Relaxed structures: SrSnO3

The amount of Ag in SrSnO3 was varied, by putting it in place of one Sr atom in cells of 40 and 20 atoms. In each cell the atoms and the lattice relaxed.

Ag substituting for Sr in SrSnO3 (R-3c), 12.5% Ag, spin-polarized, relaxed in r2SCAN:
{"group": "R32", "cell": {"a": 11.468, "c": 13.899}, "sites": [["Ag", "3a", 0, 0, 0], ["O", "9d", 0, 0.2818, 0], ["O", "9d", 0, 0.7914, 0], ["O", "9e", 0, 0.2195, 0.5], ["O", "9e", 0, 0.7159, 0.5], ["O", "18f", 0.0527, 0.8849, 0.6646], ["O", "18f", 0.0546, 0.1723, 0.1745], ["Sn", "6c", 0, 0, 0.2502], ["Sn", "18f", 0.003, 0.5008, 0.7507], ["Sr", "3b", 0, 0, 0.5], ["Sr", "9d", 0, 0.4985, 0], ["Sr", "9e", 0, 0.4982, 0.5]]}

Ag substituting for Sr in SrSnO3 (R-3c), 12.5% Ag, spin-polarized, relaxed in PBEsol:
{"group": "R32", "cell": {"a": 11.47, "c": 13.855}, "sites": [["Ag", "3a", 0, 0, 0], ["O", "9d", 0, 0.2842, 0], ["O", "9d", 0, 0.7975, 0], ["O", "9e", 0, 0.2168, 0.5], ["O", "9e", 0, 0.7121, 0.5], ["O", "18f", 0.0498, 0.8818, 0.6641], ["O", "18f", 0.0523, 0.1738, 0.1764], ["Sn", "6c", 0, 0, 0.2503], ["Sn", "18f", 0.0035, 0.5012, 0.7508], ["Sr", "3b", 0, 0, 0.5], ["Sr", "9d", 0, 0.4981, 0], ["Sr", "9e", 0, 0.4973, 0.5]]}

Ag substituting for Sr in SrSnO3 (R-3c), 25% Ag, spin-polarized, relaxed in r2SCAN (doubtful: the cells may differ in a second way, such as a distortion that only some of them made, so their differences needn't come from the stated change):
20
Lattice="-5.6649 0 0 2.8325 -4.9629 -0.0493 0 3.4002 9.3502" pbc="T T T"
Sn 2.798 -4.934 -0.039
O -1.763 -0.642 0.875
O -2.99 -3.16 0.979
Sr 0.033 -3.277 1.161
O -4.611 -0.86 1.532
Sn -2.798 -1.66 2.319
O -1.062 -2.161 3.252
O -3 0.034 3.494
Ag 0.444 0.034 3.494
O 1.771 -2.733 3.687
Sn 0.035 -3.234 4.619
O -4.611 0.928 5.456
Sr -2.799 -1.617 5.777
O -0.157 -1.734 5.96
O -1.763 0.711 6.113
Sn -0.035 0.04 6.978
O 1.696 -0.654 7.819
Sr -2.853 1.734 8.169
O 0.141 1.734 8.169
O -1.136 -0.839 8.47

Ag substituting for Sr in SrSnO3 (R-3c), 25% Ag, spin-polarized, relaxed in PBEsol (doubtful: the cells may differ in a second way, such as a distortion that only some of them made, so their differences needn't come from the stated change):
20
Lattice="-5.6549 0 0 2.8274 -4.9725 -0.0435 0 3.3964 9.2959" pbc="T T T"
Sn 2.789 -4.937 -0.019
O -1.792 -0.506 0.93
O -2.651 -3.14 0.96
Sr -0.041 -3.275 1.128
O -4.632 -0.975 1.493
Sn -2.793 -1.652 2.322
O -1.05 -2.022 3.336
O -3.141 0.031 3.475
Ag 0.355 0.031 3.475
O 1.778 -2.89 3.571
Sn 0.035 -3.259 4.585
O -4.632 1.036 5.457
Sr -2.869 -1.636 5.779
O 0.177 -1.771 5.947
O -1.792 0.568 6.02
Sn -0.039 0.025 6.925
O 1.703 -0.497 7.876
Sr -2.79 1.729 8.123
O -0.11 1.729 8.123
O -1.125 -1.018 8.327
